Cubic InGeTe2 from first principles

This crystal was modelled from InGeTe2 (R-3m) by rearranging the Ge and In atoms into a pattern of space group Fd-3m.

Method
r2SCAN: meta-GGA DFT (VASP), gave the structure
PBEsol: plane-wave DFT (Quantum ESPRESSO), relaxed for itself
PET-MAD-S 1.6: machine-learned potential, relaxed for itself

Computing times, on virtual CPUs of a shared AMD EPYC server
Method | k-points | One run
r2SCAN (VASP) | 5×5×5 | not given
r2SCAN (GPAW) | 5×5×5 | 23 min on 8 CPUs
PBEsol (Quantum ESPRESSO) | 5×5×5 | not given
PET-MAD-S 1.6 | n/a | under 1 s on 1 CPU
One run is the wall time to compute the 16-atom cell from scratch, at fixed geometry with those k-points, plus any analysis of its bands, orbitals and charges, which differs between methods.

The density of states is a broadened average over interpolated bands, and can be 20% or more from the value at the Fermi level itself.

Structure
{"space_group": "Fd-3m (No. 227, origin choice 1)", "abc_angstrom": [12.197, 12.197, 12.197], "angles": [90, 90, 90], "sites": [["Ge", "16d", 0.125, 0.125, 0.625], ["In", "16c", 0.125, 0.125, 0.125], ["Te", "32e", 0.121, 0.121, 0.379]]}

Stability
At 0 K, PET-MAD-S 1.6 finds no imaginary vibration at the zone centre. In r2SCAN another ordering, of space group R-3m, lies 3 meV/atom lower.

Properties
Method | Formation energy (eV/atom) | Volume per atom (Å³) | Bulk modulus (GPa) | Density of states within 0.4 eV of E_F (states/eV per atom)
r2SCAN | −0.177 | 28.35 | n/a | 0.38
PBEsol | −0.172 | 27.31 | n/a | 0.40
PET-MAD-S 1.6 | −0.203 | 28.45 | 43 | n/a

It has no band gap in r2SCAN, and the states at the Fermi level are mainly Te p and In s.